Relaxed structures: VSi2

One point defect at a time was put into VSi2: Si vacancy; V-on-Si antisite; V vacancy. The perfect cell has 27 atoms. Its lattice was held, and the atoms relaxed.

VSi2 (P3112), relaxed in r2SCAN:
{"group": "P3_112", "cell": {"a": 4.532, "c": 6.321}, "sites": [["Si", "3b", 0.1625, 0.325, "1/6"], ["Si", "3b", 0.3252, 0.1626, 0.5], ["V", "3b", 0.0001, 0.5001, 0.5]]}

VSi2 (P3112), relaxed in PBE:
{"group": "P3_112", "cell": {"a": 4.567, "c": 6.363}, "sites": [["Si", "3b", 0.1628, 0.3255, "1/6"], ["Si", "3b", 0.3257, 0.1628, 0.5], ["V", "3b", 0.0001, 0.5, 0.5]]}

A neutral Si vacancy in VSi2 (P3112), 27-atom cell, relaxed in r2SCAN:
{"group": "C2", "cell": {"a": 13.431, "b": 7.849, "c": 7.778, "beta": 124.64}, "sites": [["Si", "2b", 0, 0.4764, 0.5], ["Si", "4c", 0.0251, 0.7532, 0.2155], ["Si", "4c", 0.0273, 0.4116, 0.2252], ["Si", "4c", 0.1397, 0.9163, 0.1086], ["Si", "4c", 0.145, 0.2558, 0.1212], ["Si", "4c", 0.1576, 0.0044, 0.8141], ["Si", "4c", 0.1664, 0.6689, 0.8351], ["Si", "4c", 0.1833, 0.2483, 0.5478], ["Si", "4c", 0.1922, 0.9175, 0.5476], ["V", "2b", 0, 0.8181, 0.5], ["V", "4c", 0.0269, 0.086, 0.2098], ["V", "4c", 0.1409, 0.5837, 0.1165], ["V", "4c", 0.1708, 0.3348, 0.8428], ["V", "4c", 0.1903, 0.587, 0.5509]]}

A neutral Si vacancy in VSi2 (P3112), 27-atom cell, relaxed in PBE:
{"group": "C2", "cell": {"a": 13.521, "b": 7.91, "c": 7.833, "beta": 124.59}, "sites": [["Si", "2b", 0, 0.4777, 0.5], ["Si", "4c", 0.0257, 0.7527, 0.2164], ["Si", "4c", 0.0274, 0.4115, 0.2254], ["Si", "4c", 0.1395, 0.9164, 0.1078], ["Si", "4c", 0.1444, 0.2551, 0.1201], ["Si", "4c", 0.157, 0.0062, 0.8122], ["Si", "4c", 0.1664, 0.6695, 0.8349], ["Si", "4c", 0.1825, 0.2472, 0.5483], ["Si", "4c", 0.1927, 0.9164, 0.5479], ["V", "2b", 0, 0.8192, 0.5], ["V", "4c", 0.0274, 0.0856, 0.211], ["V", "4c", 0.1405, 0.5832, 0.1155], ["V", "4c", 0.1708, 0.3358, 0.8429], ["V", "4c", 0.1909, 0.5866, 0.5517]]}

A neutral V-on-Si antisite in VSi2 (P3112), 27-atom cell, relaxed in r2SCAN:
27
Lattice="4.5318 0 6.3215 -2.2659 3.9246 6.3215 -2.2659 -3.9246 6.3215" pbc="T T T"
V -1.159 -1.953 4.172
Si 1.103 -0.629 4.209
Si -1.102 0.625 4.23
V 0 -1.45 6.321
V 2.274 -0.007 6.308
Si 0 1.222 6.321
Si -1.131 -3.223 8.43
Si -1.103 -0.629 8.434
Si 3.446 -0.623 8.415
Si 1.102 0.625 8.413
V -1.12 1.987 8.407
V 1.159 -1.953 8.471
Si 1.149 -3.285 10.54
Si -3.439 -0.638 10.532
Si 1.086 -0.623 10.55
Si -1.135 0.701 10.534
V 1.143 1.965 10.526
V -1.146 -1.938 10.557
Si 2.263 -2.629 12.634
V -2.266 -0.022 12.643
Si 2.265 2.648 12.635
Si 0 -1.277 12.651
V 2.258 -0.007 12.656
Si 0.003 1.295 12.652
Si 1.117 0.639 14.746
V 1.123 -1.959 14.76
Si -1.093 -0.638 14.754

A neutral V-on-Si antisite in VSi2 (P3112), 27-atom cell, relaxed in PBE:
27
Lattice="4.5671 0 6.3632 -2.2835 3.9552 6.3632 -2.2835 -3.9552 6.3632" pbc="T T T"
V -1.167 -1.968 4.198
Si 1.11 -0.635 4.242
Si -1.113 0.632 4.256
V 0 -1.463 6.363
V 2.291 -0.006 6.35
Si 0 1.229 6.363
Si -1.141 -3.251 8.488
V 1.167 -1.968 8.529
Si -1.11 -0.635 8.485
Si 3.47 -0.63 8.47
Si 1.113 0.632 8.47
V -1.129 2.002 8.463
Si 1.158 -3.31 10.612
V -1.155 -1.953 10.626
Si -3.463 -0.644 10.601
Si 1.097 -0.63 10.619
Si -1.143 0.704 10.601
V 1.153 1.98 10.596
Si 2.285 -2.644 12.718
Si -0.001 -1.286 12.735
V -2.284 -0.02 12.726
V 2.276 -0.006 12.74
Si -0.001 1.311 12.735
Si 2.285 2.669 12.718
Si 1.125 0.645 14.841
V 1.131 -1.975 14.857
Si -1.104 -0.644 14.852

A neutral V vacancy in VSi2 (P3112), 27-atom cell, relaxed in r2SCAN:
{"group": "C2", "cell": {"a": 13.431, "b": 7.849, "c": 7.778, "beta": 124.64}, "sites": [["Si", "2a", 0, 0.3917, 0], ["Si", "2a", 0, 0.7193, 0], ["Si", "4c", 0.0291, 0.9741, 0.7339], ["Si", "4c", 0.0299, 0.6392, 0.7275], ["Si", "4c", 0.136, 0.1358, 0.6065], ["Si", "4c", 0.1416, 0.4735, 0.617], ["Si", "4c", 0.1661, 0.2211, 0.336], ["Si", "4c", 0.1681, 0.8892, 0.3316], ["Si", "4c", 0.1864, 0.1365, 0.048], ["Si", "4c", 0.1915, 0.4753, 0.0507], ["V", "4c", 0.0282, 0.3063, 0.7208], ["V", "4c", 0.1397, 0.8058, 0.6097], ["V", "4c", 0.1679, 0.5549, 0.3367], ["V", "4c", 0.1947, 0.805, 0.0527]]}

A neutral V vacancy in VSi2 (P3112), 27-atom cell, relaxed in PBE:
{"group": "C2", "cell": {"a": 13.521, "b": 7.91, "c": 7.833, "beta": 124.59}, "sites": [["Si", "2a", 0, 0.3914, 0], ["Si", "2a", 0, 0.7197, 0], ["Si", "4c", 0.029, 0.9742, 0.7342], ["Si", "4c", 0.03, 0.6392, 0.7274], ["Si", "4c", 0.136, 0.1356, 0.6066], ["Si", "4c", 0.1413, 0.4733, 0.6164], ["Si", "4c", 0.166, 0.221, 0.3357], ["Si", "4c", 0.1679, 0.8896, 0.3312], ["Si", "4c", 0.186, 0.1364, 0.048], ["Si", "4c", 0.1918, 0.4753, 0.0509], ["V", "4c", 0.0283, 0.3062, 0.721], ["V", "4c", 0.1396, 0.8058, 0.6094], ["V", "4c", 0.1679, 0.5551, 0.3368], ["V", "4c", 0.1948, 0.8049, 0.0527]]}
